TaV3C4 (Cmmm)

This crystal was derived from TaNb3N4 (Cmmm; itself made from NbN by substitution) by replacing N by C, then replacing Nb by V.

How was it computed?
PBE: plane-wave DFT (VASP), gave the structure
PET-OMAD-S: machine-learned potential, relaxed for itself

Computing times, on virtual CPUs of a shared server
Method | k-points | One run
PBE (VASP) | 8×8×12 | 4.1 min on 1 CPU
TPSS (VASP) | 8×8×12 | 4.2 min on 4 CPUs
PET-OMAD-S | n/a | under 1 s on 1 CPU
One run is the wall time to compute the 8-atom cell from scratch, at fixed geometry with those k-points, plus any analysis of its bands, orbitals and charges, which differs between methods.

The density of states is a broadened average over interpolated bands, and can be 20% or more from the value at the Fermi level itself. The formation energy's elemental references include diamond-cubic C.

Where are the atoms?
data_TaV3C4
_symmetry_space_group_name_H-M 'Cmmm'
_symmetry_Int_Tables_number 65
_cell_length_a 6.006
_cell_length_b 8.498
_cell_length_c 3.016
_cell_angle_alpha 90
_cell_angle_beta 90
_cell_angle_gamma 90
loop_
_atom_site_label
_atom_site_fract_x
_atom_site_fract_y
_atom_site_fract_z
C1 0 0.2552 0
C2 0.26 0 0.5
V1 0 0.5 0
V2 0.25 0.25 0.5
Ta1 0 0 0

What does the calculation predict?
Property | PBE | PET-OMAD-S
Formation energy (eV/atom) | −0.503 | −0.540
Volume per atom (Å³) | 9.62 | 9.34
Bulk modulus (GPa) | n/a | 286
Density of states at E_F (states/eV per atom) | 0.50 | n/a

It has no band gap in PBE, and the states at the Fermi level are mainly V d.

What is known of its stability?
At 0 K, PET-OMAD-S finds it unstable, with imaginary vibration at the zone centre (down to 68i cm⁻¹).